Relaxed structures: CdSe

In CdSe, a fraction x of the Cd atoms was replaced by Hg. Every composition used one cell of 8 atoms with 4 of these sites, and the atoms and the lattice relaxed.

CdSe (Cmc21), relaxed in HISS (our DFT code):
{"group": "Cmc2_1", "cell": {"a": 4.321, "b": 7.487, "c": 7.049}, "sites": [["Cd", "4a", 0, 0.3333, 0.0004], ["Se", "4a", 0, 0.3334, 0.3764]]}

Cd3HgSe4 (Cm), relaxed in r2SCAN (our DFT code):
{"group": "Cm", "cell": {"a": 16.066, "b": 4.352, "c": 7.524, "beta": 117.92}, "sites": [["Cd", "2a", 0.0006, 0.5, 0.8333], ["Cd", "2a", 0.2496, 0, 0.9172], ["Cd", "2a", 0.2501, 0.5, 0.4161], ["Hg", "2a", 0.0008, 0, 0.3342], ["Se", "2a", 0.1879, 0.5, 0.0213], ["Se", "2a", 0.1896, 0, 0.5228], ["Se", "2a", 0.4372, 0, 0.1021], ["Se", "2a", 0.4378, 0.5, 0.6066]]}

CdHgSe2 (Cm), relaxed in r2SCAN (our DFT code):
{"group": "Cm", "cell": {"a": 16.094, "b": 4.361, "c": 7.529, "beta": 117.77}, "sites": [["Cd", "2a", 0.2508, 0.5, 0.4174], ["Cd", "2a", 0.4999, 0, 0.8315], ["Hg", "2a", 0.001, 0, 0.3343], ["Hg", "2a", 0.25, 0, 0.9176], ["Se", "2a", 0.1868, 0.5, 0.0223], ["Se", "2a", 0.1892, 0, 0.5207], ["Se", "2a", 0.4377, 0.5, 0.6062], ["Se", "2a", 0.4382, 0, 0.1036]]}

CdHgSe2 (Cm), relaxed in HISS (our DFT code):
{"group": "Cm", "cell": {"a": 15.996, "b": 4.33, "c": 7.489, "beta": 117.8}, "sites": [["Cd", "2a", 0.0003, 0.5, 0.8321], ["Cd", "2a", 0.2504, 0.5, 0.4172], ["Hg", "2a", 0.0004, 0, 0.3343], ["Hg", "2a", 0.2504, 0, 0.9174], ["Se", "2a", 0.1876, 0.5, 0.0219], ["Se", "2a", 0.1885, 0, 0.521], ["Se", "2a", 0.4377, 0.5, 0.6055], ["Se", "2a", 0.4383, 0, 0.1042]]}

CdHgSe2 (Cm), relaxed in LDA (SIESTA):
{"group": "Cm", "cell": {"a": 15.583, "b": 4.306, "c": 7.362, "beta": 118.17}, "sites": [["Cd", "2a", 0.0019, 0.5, 0.8407], ["Cd", "2a", 0.257, 0.5, 0.4309], ["Hg", "2a", 0.2403, 0, 0.9037], ["Hg", "2a", 0.4959, 0.5, 0.3196], ["Se", "2a", 0.1878, 0, 0.5127], ["Se", "2a", 0.1916, 0.5, 0.0318], ["Se", "2a", 0.4333, 0, 0.0992], ["Se", "2a", 0.4459, 0.5, 0.6149]]}

CdHg3Se4 (Cm), relaxed in r2SCAN (our DFT code):
{"group": "Cm", "cell": {"a": 16.14, "b": 4.368, "c": 7.549, "beta": 117.87}, "sites": [["Cd", "2a", 0.2501, 0, 0.5833], ["Hg", "2a", 0.0015, 0.5, 0.1682], ["Hg", "2a", 0.2499, 0.5, 0.0826], ["Hg", "2a", 0.4997, 0.5, 0.6668], ["Se", "2a", 0.1878, 0, 0.853], ["Se", "2a", 0.1894, 0.5, 0.358], ["Se", "2a", 0.4371, 0, 0.771], ["Se", "2a", 0.4381, 0.5, 0.2707]]}

CdHg3Se4 (Cm), relaxed in PBEsol (our DFT code):
{"group": "Cm", "cell": {"a": 16.002, "b": 4.334, "c": 7.487, "beta": 117.88}, "sites": [["Cd", "2a", 0.2503, 0, 0.5836], ["Hg", "2a", 0.0014, 0.5, 0.1682], ["Hg", "2a", 0.2499, 0.5, 0.0826], ["Hg", "2a", 0.4996, 0.5, 0.6664], ["Se", "2a", 0.1878, 0, 0.8531], ["Se", "2a", 0.1894, 0.5, 0.358], ["Se", "2a", 0.4373, 0, 0.7711], ["Se", "2a", 0.4381, 0.5, 0.2706]]}

HgSe (Cmc21), relaxed in HISS (our DFT code):
{"group": "Cmc2_1", "cell": {"a": 4.335, "b": 7.509, "c": 7.088}, "sites": [["Hg", "4a", 0, 0.3332, 0.4996], ["Se", "4a", 0, 0.3334, 0.1236]]}

HgSe (Cmc21), relaxed in LDA (SIESTA):
{"group": "Cmc2_1", "cell": {"a": 4.321, "b": 7.477, "c": 6.835}, "sites": [["Hg", "4a", 0, 0.3334, 0.5048], ["Se", "4a", 0, 0.333, 0.1184]]}
